Relaxed structures: BaSbAsO6

Films of BaSbAsO6 with (11-20) faces were cut to different thicknesses. Each has the bulk's composition, and bare surfaces. The in-plane lattice was held at the bulk's, and all atoms relaxed.

The (11-20) surface of BaSbAsO6 (P312), 5.1 Å film, relaxed in r2SCAN:
18
Lattice="5.8255 0 0 0 8.8672 0 0 0 17.6983" pbc="T T F"
O 1.425 2.518 6.344
O 1.929 6.28 6.831
Sb 2.263 1.434 7.562
Ba 0.207 4.485 7.57
O 3.588 8.817 7.584
O 1.147 8.677 7.763
As 2.5 7.41 7.888
O 3.805 2.667 8.117
O 4.105 6.482 8.362
O 1.721 2.049 9.336
O 2.021 7.1 9.581
As 3.326 2.976 9.81
O 4.679 4.243 9.935
Ba 5.619 0.051 10.128
O 2.237 4.383 10.114
Sb 3.562 5.868 10.136
O 3.897 1.846 10.867
O 4.4 6.952 11.355

The (11-20) surface of BaSbAsO6 (P312), 5.1 Å film, relaxed in PBEsol:
18
Lattice="5.772 0 0 0 8.888 0 0 0 17.6983" pbc="T T F"
O 1.401 2.548 6.355
O 1.877 6.286 6.819
Sb 2.246 1.442 7.563
Ba 0.237 4.482 7.623
O 3.575 8.834 7.583
O 1.111 8.703 7.745
As 2.463 7.423 7.875
O 3.801 2.676 8.12
O 4.074 6.49 8.348
O 1.698 2.046 9.351
O 1.971 7.12 9.579
As 3.309 2.979 9.823
O 4.661 4.259 9.953
Ba 5.535 0.038 10.075
O 2.197 4.39 10.115
Sb 3.526 5.886 10.136
O 3.895 1.842 10.879
O 4.371 6.992 11.343

The (11-20) surface of BaSbAsO6 (P312), 7.7 Å film, relaxed in r2SCAN:
27
Lattice="5.8255 0 0 0 8.8672 0 0 0 20.2641" pbc="T T F"
O 1.574 2.699 6.521
O 2.051 6.349 6.473
Ba 0.149 4.644 7.449
O 1.262 8.759 7.43
Sb 2.419 1.484 7.622
As 2.499 7.413 7.651
O 3.698 8.784 7.671
O 3.756 2.738 8.471
O 3.873 6.326 8.462
O 1.624 6.999 9.169
O 1.741 1.695 9.453
O 1.776 4.284 9.637
As 2.913 2.91 10.132
Sb 2.913 5.832 10.132
Ba 0 8.784 10.132
O 4.049 4.284 10.627
O 4.084 1.695 10.811
O 4.202 6.999 11.095
O 2.07 2.738 11.793
O 1.952 6.326 11.802
Sb 3.407 1.484 12.642
As 3.327 7.413 12.613
O 2.128 8.784 12.593
Ba 5.677 4.644 12.815
O 4.563 8.759 12.835
O 4.251 2.699 13.744
O 3.774 6.349 13.791

The (11-20) surface of BaSbAsO6 (P312), 7.7 Å film, relaxed in PBEsol:
27
Lattice="5.772 0 0 0 8.888 0 0 0 20.2641" pbc="T T F"
O 1.499 2.714 6.53
O 1.952 6.356 6.473
Ba 0.145 4.652 7.485
O 1.184 8.781 7.453
Sb 2.36 1.489 7.62
As 2.433 7.429 7.644
O 3.646 8.802 7.636
O 3.827 6.343 8.438
O 3.715 2.75 8.456
O 1.566 7.006 9.182
O 1.697 1.699 9.468
O 1.73 4.296 9.657
As 2.886 2.917 10.132
Sb 2.886 5.849 10.132
Ba 0 8.807 10.132
O 4.042 4.296 10.607
O 4.075 1.699 10.796
O 4.206 7.006 11.082
O 2.057 2.75 11.808
O 1.945 6.343 11.826
Sb 3.412 1.489 12.644
As 3.339 7.429 12.62
O 2.126 8.802 12.628
Ba 5.627 4.652 12.779
O 4.588 8.781 12.811
O 4.273 2.714 13.734
O 3.82 6.356 13.791

The (11-20) surface of BaSbAsO6 (P312), 7.7 Å film, relaxed in HSE06:
27
Lattice="5.8208 0 0 0 8.843 0 0 0 20.2641" pbc="T T F"
O 1.585 2.676 6.514
O 2.014 6.342 6.489
Ba 0.175 4.624 7.411
O 1.252 8.737 7.461
Sb 2.408 1.475 7.634
O 3.669 8.758 7.64
As 2.482 7.395 7.665
O 3.737 2.721 8.476
O 3.84 6.308 8.452
O 1.63 6.994 9.188
O 1.74 1.694 9.457
O 1.785 4.274 9.634
As 2.91 2.904 10.132
Sb 2.91 5.816 10.132
Ba 0 8.77 10.132
O 4.036 4.274 10.63
O 4.081 1.694 10.807
O 4.191 6.994 11.076
O 2.084 2.721 11.788
O 1.981 6.308 11.812
Sb 3.413 1.475 12.63
As 3.339 7.395 12.599
O 2.152 8.758 12.624
O 4.569 8.737 12.803
Ba 5.645 4.624 12.853
O 4.236 2.676 13.75
O 3.807 6.342 13.775

The (11-20) surface of BaSbAsO6 (P312), 10.3 Å film, relaxed in r2SCAN:
36
Lattice="5.8255 0 0 0 8.8672 0 0 0 22.8298" pbc="T T F"
O 1.78 2.742 6.507
O 2.2 6.333 6.491
Ba 0.288 4.659 7.449
O 1.361 8.766 7.389
Sb 2.521 1.489 7.636
O 3.786 8.789 7.642
As 2.585 7.417 7.672
O 4.004 6.41 8.532
O 3.946 2.597 8.574
O 1.672 6.997 9.156
O 1.777 1.723 9.421
O 1.966 4.304 9.474
Ba 5.633 8.821 9.827
As 2.993 2.923 10.143
Sb 2.994 5.86 10.158
O 4.122 4.302 10.681
O 3.96 1.647 11.033
O 3.871 7.325 11.151
O 1.954 2.892 11.678
O 1.866 6.081 11.797
O 1.703 8.735 12.149
Sb 2.832 1.427 12.672
As 2.832 7.357 12.686
Ba 0.193 4.388 13.003
O 4.049 6.157 13.408
O 3.859 8.738 13.356
O 4.154 2.564 13.673
O 1.822 1.976 14.298
O 1.88 7.031 14.256
As 3.24 2.983 15.158
O 2.04 4.355 15.188
Sb 3.305 5.923 15.194
Ba 5.538 0.225 15.381
O 4.464 4.333 15.441
O 3.626 1.9 16.339
O 4.046 7.175 16.323

The (11-20) surface of BaSbAsO6 (P312), 10.3 Å film, relaxed in PBEsol:
36
Lattice="5.772 0 0 0 8.888 0 0 0 22.8298" pbc="T T F"
O 1.723 2.761 6.511
O 2.142 6.342 6.478
O 1.306 8.787 7.385
Ba 0.306 4.679 7.458
Sb 2.475 1.496 7.633
O 3.753 8.81 7.624
As 2.542 7.433 7.661
O 3.973 6.432 8.515
O 3.92 2.597 8.566
O 1.618 7.006 9.152
O 1.734 1.721 9.432
O 1.927 4.31 9.467
Ba 5.564 8.841 9.804
As 2.967 2.928 10.142
Sb 2.963 5.873 10.153
O 4.106 4.312 10.674
O 3.945 1.647 11.031
O 3.847 7.35 11.142
O 1.925 2.906 11.688
O 1.827 6.091 11.799
O 1.666 8.756 12.156
Sb 2.809 1.429 12.677
As 2.805 7.372 12.688
Ba 0.208 4.397 13.026
O 4.038 6.165 13.398
O 3.845 8.754 13.362
O 4.154 2.562 13.677
O 1.799 1.988 14.314
O 1.852 7.041 14.264
As 3.23 2.989 15.168
O 2.019 4.366 15.206
Sb 3.297 5.94 15.197
Ba 5.466 0.235 15.372
O 4.466 4.343 15.444
O 4.049 7.205 16.319
O 3.63 1.898 16.352

The (11-20) surface of BaSbAsO6 (P312), 10.3 Å film, relaxed in HSE06:
36
Lattice="5.8208 0 0 0 8.843 0 0 0 22.8298" pbc="T T F"
O 1.79 2.714 6.494
O 2.188 6.329 6.503
Ba 0.333 4.643 7.401
O 1.359 8.74 7.411
Sb 2.508 1.481 7.647
O 3.764 8.767 7.645
As 2.58 7.399 7.691
O 3.974 6.395 8.533
O 3.91 2.589 8.58
O 1.674 6.988 9.17
O 1.755 1.73 9.417
O 1.955 4.297 9.48
Ba 5.625 8.799 9.837
As 2.971 2.916 10.143
Sb 2.984 5.844 10.162
O 4.093 4.285 10.678
O 3.936 1.642 11.022
O 3.874 7.293 11.153
O 1.947 2.872 11.677
O 1.885 6.063 11.808
O 1.728 8.706 12.152
Sb 2.837 1.422 12.668
As 2.849 7.338 12.687
Ba 0.195 4.378 12.993
O 4.066 6.152 13.413
O 3.866 8.719 13.35
O 4.147 2.567 13.66
O 1.911 7.01 14.25
O 1.847 1.973 14.297
As 3.241 2.978 15.139
O 2.056 4.345 15.185
Sb 3.313 5.903 15.182
Ba 5.488 0.222 15.429
O 4.462 4.318 15.419
O 3.633 1.907 16.327
O 4.031 7.136 16.336
